Relaxed structures: CaNb3O8

One point defect at a time was put into CaNb3O8: Nb vacancy (site 2 of 3); Nb interstitial. The perfect cell has 36 atoms. Its lattice was held, and the atoms relaxed.

CaNb3O8 (Cm), relaxed in PBEsol:
{"group": "Cm", "cell": {"a": 13.146, "b": 3.897, "c": 6.91, "beta": 105.45}, "sites": [["Ca", "2a", 0.0014, 0, 0.9962], ["Nb", "2a", 0.1135, 0.5, 0.4149], ["Nb", "2a", 0.2046, 0.5, 0.9907], ["Nb", "2a", 0.4056, 0.5, 0.4113], ["O", "2a", 0.0666, 0, 0.3827], ["O", "2a", 0.0752, 0.5, 0.0944], ["O", "2a", 0.1627, 0.5, 0.6983], ["O", "2a", 0.1857, 0, 0.9887], ["O", "2a", 0.251, 0.5, 0.3585], ["O", "2a", 0.3514, 0.5, 0.0859], ["O", "2a", 0.4292, 0.5, 0.6746], ["O", "2a", 0.4483, 0, 0.386]]}

A neutral Nb vacancy (site 2 of 3) in CaNb3O8 (Cm), 36-atom cell, relaxed in PBEsol:
35
Lattice="1.8768 -3.8969 -6.6502 -4.6961 1.9484 -6.6855 6.5729 5.8453 0.0352" pbc="T T T"
O 1.206 1.985 -11.398
O 3.926 4.14 -11.166
O 1.722 0.011 -9.442
Nb 1.217 1.976 -9.388
O 3.467 1.976 -9.443
Nb 3.929 3.943 -9.43
O -0.735 -1.944 -9.263
O -0.639 2.137 -9.343
O 1.67 3.923 -9.265
O -3.325 -0.074 -9.15
O 1.449 1.897 -7.561
O -2.787 1.646 -7.404
O 1.108 5.861 -7.278
O 3.876 0.066 -7.185
O 3.888 3.845 -7.169
O 0.864 -1.62 -7.139
O -0.095 -0.501 -7.02
O -0.637 3.975 -6.741
Ca 1.818 -3.779 -6.645
Nb 5.672 -0.128 -6.593
O 6.02 2.015 -6.585
Ca 1.624 3.792 -6.524
Nb 5.511 3.752 -6.325
Ca 1.885 0.258 -6.197
O -0.512 1.765 -4.669
O 5.493 3.962 -4.458
O 2.317 3.611 -4.428
O 1.761 -0.281 -4.177
Nb -0.676 1.984 -2.981
Nb 2.056 3.951 -2.704
Nb 5.983 3.969 -2.553
O -0.347 0.064 -2.404
Nb 2.168 0.178 -2.449
O 1.42 2.005 -2.412
O 3.93 3.941 -2.241

A neutral Nb vacancy (site 2 of 3) in CaNb3O8 (Cm), 36-atom cell, relaxed in r2SCAN:
35
Lattice="1.8932 -3.9031 -6.6956 -4.702 1.9515 -6.7212 6.5952 5.8546 0.0256" pbc="T T T"
O 1.23 1.981 -11.472
O 3.932 4.132 -11.243
O 1.739 0.006 -9.505
O 3.498 1.976 -9.499
Nb 3.958 3.95 -9.509
Nb 1.234 1.975 -9.447
O -0.621 2.139 -9.409
O -0.725 -1.936 -9.345
O 1.686 3.924 -9.326
O -3.33 -0.082 -9.209
O 1.464 1.898 -7.625
O -2.771 1.656 -7.459
O 1.122 5.872 -7.336
O 0.872 -1.622 -7.177
O 3.905 0.068 -7.225
O 3.926 3.85 -7.217
O -0.098 -0.501 -7.063
O -0.629 3.984 -6.787
Ca 1.846 -3.775 -6.696
Nb 5.698 -0.134 -6.629
O 6.052 2.025 -6.63
Ca 1.65 3.799 -6.57
Nb 5.54 3.758 -6.358
Ca 1.895 0.263 -6.232
O -0.501 1.768 -4.696
O 2.324 3.623 -4.453
O 5.517 3.972 -4.488
O 1.776 -0.271 -4.195
Nb -0.68 1.986 -3.014
Nb 2.076 3.951 -2.729
Nb 6.002 3.976 -2.575
Nb 2.192 0.177 -2.467
O -0.356 0.063 -2.418
O 1.433 2.006 -2.433
O 3.94 3.94 -2.261

A neutral Nb interstitial in CaNb3O8 (Cm), 36-atom cell, relaxed in PBEsol:
37
Lattice="1.8768 -3.8969 -6.6502 -4.6961 1.9484 -6.6855 6.5729 5.8453 0.0352" pbc="T T T"
Ca 3.78 3.873 -13.107
O 1.048 1.926 -11.334
O 4.654 3.195 -11.054
O -3.168 -0.1 -9.49
Nb 1.187 1.919 -9.458
Nb 3.863 3.728 -9.404
O 1.762 3.894 -9.388
Nb 1.11 -2.077 -9.333
O 1.618 -0.091 -9.266
O 3.225 1.787 -9.198
O -0.738 1.845 -9.028
O -0.78 -1.801 -8.864
O 3.87 3.682 -7.373
O 3.994 -0.087 -7.304
O 1.043 1.943 -7.273
O -2.601 2.103 -7.322
O 1.056 -1.987 -7.209
O 1.147 5.813 -7.222
Ca 1.839 -0.013 -6.707
Nb 5.658 3.797 -6.654
Nb 5.778 -0.055 -6.607
O 5.968 1.89 -6.587
Nb -0.874 1.982 -6.632
O -0.769 -0.027 -6.429
O -0.511 3.858 -6.441
Ca 1.875 3.862 -6.426
O -0.994 1.766 -4.66
O 5.716 3.922 -4.673
Nb 4.455 5.689 -4.693
O 2.227 0.068 -4.572
O 2.904 4.386 -4.395
Nb 2.061 -0.108 -2.82
O 1.47 2.002 -2.84
Nb 2.1 3.813 -2.692
Nb 5.871 4.029 -2.695
O 0.053 0.012 -2.307
O 3.996 3.606 -2.198

A neutral Nb interstitial in CaNb3O8 (Cm), 36-atom cell, relaxed in r2SCAN:
37
Lattice="1.8932 -3.9031 -6.6956 -4.702 1.9515 -6.7212 6.5952 5.8546 0.0256" pbc="T T T"
Ca 3.823 3.894 -13.201
O 1.074 1.938 -11.406
O 4.627 3.219 -11.129
O -3.142 -0.073 -9.535
Nb 1.215 1.922 -9.533
Nb 3.863 3.734 -9.486
Nb 1.101 -2.065 -9.396
O 1.772 3.913 -9.436
O 1.588 -0.103 -9.322
O 3.244 1.763 -9.245
O -0.722 1.883 -9.095
O -0.776 -1.83 -8.93
O -2.576 2.102 -7.355
O 3.895 3.692 -7.429
O 1.066 -1.988 -7.263
O 4.029 -0.109 -7.346
O 1.055 1.948 -7.317
O 1.155 5.834 -7.271
Ca 1.863 -0.014 -6.753
Nb -0.852 1.988 -6.666
Nb 5.68 3.805 -6.712
Nb 5.807 -0.052 -6.647
O 5.993 1.893 -6.644
O -0.751 -0.021 -6.486
O -0.488 3.862 -6.455
Ca 1.898 3.873 -6.474
O -1.01 1.744 -4.686
O 5.782 3.923 -4.72
Nb 4.488 5.639 -4.712
O 2.241 0.063 -4.602
O 2.919 4.385 -4.428
O 1.494 2.013 -2.868
Nb 2.093 -0.101 -2.849
Nb 2.124 3.807 -2.706
Nb 5.881 4.052 -2.724
O 0.063 0.026 -2.338
O 4.014 3.6 -2.223
